GdFe4B4 (P42/n)

The starting structure is that of PrFe4B4 (P42/n), with Pr replaced by Gd.

VASP relaxed the atoms and the lattice in PBE+U, with PBE PAW potentials (B, Fe_pv, Gd), a 520 eV cutoff, Gaussian smearing of 0.1 eV, U = 6 eV on Gd f and 4×4×7 k-points along the computed cell's own vectors. The spins are collinear and spin–orbit coupling is left out, so no moment has an orbital part. An atom's moment is the part within a sphere round it, so the atoms' moments needn't add up to the cell's. In a test, a search of spin orders like the one below ended with antiparallel spins for three in four known antiferromagnets, and with parallel ones for seven in eight ferromagnets.

Computing times, on virtual CPUs of a shared server
Method | k-points | Work | Runs | Total CPU time
PBE+U (VASP) | 4×4×7 | 1 cell of 18 atoms, relaxed | 4 | 3.4 h
A total includes any relaxation, mostly from another method's geometry, and further runs for band edges, spin states, other properties or references, whose cells and meshes can differ.

The PBE+U formation energy is against the pure elements, each relaxed by the same method, and has no fitted corrections. In a test on known compounds, such values lay typically 0.05 eV per atom from measured enthalpies, and over 0.18 in one case of ten. It doesn't show whether the crystal is stable against other compounds.

Property | Method and value
Net spin moment of the 18-atom cell | PBE+U gives 12.26 μB
Formation energy | PBE+U gives −0.462 eV/atom
Volume | PBE+U gives 10.33 Å³ per atom

In PBE+U the state given has antiparallel spins that don't cancel, and no gap or one of under 0.1 eV. Its spins started with sizes of 3 μB on Fe and 7 μB on Gd. The crystal was first relaxed from a start with the spin of Gd opposed to those of the 3d metals, and two other patterns of signs were then tried at that geometry. The first state is the one given. The nearest other had antiparallel spins that cancel, and lay 21 meV per atom of Gd above it. An order that wasn't tried may lie lower. The relaxation kept the symmetry of the atoms and their starting spins. Any distortions of under 0.02 Å were then averaged out.

The crystal is tetragonal, P42/n (No. 86, origin choice 1), with a = 6.984 Å, c = 3.812 Å. These and the sites are of the conventional cell, and the computed one has 18 atoms.

Element | Site | Position | Spin moment in PBE+U (μB)
B | 8g | 0.3337, 0.2000, 0.1062 | 0.01
Fe | 8g | 0.6137, 0.1322, 0.1087 | −0.28
Gd | 2a | 0, 0, 0 | 6.90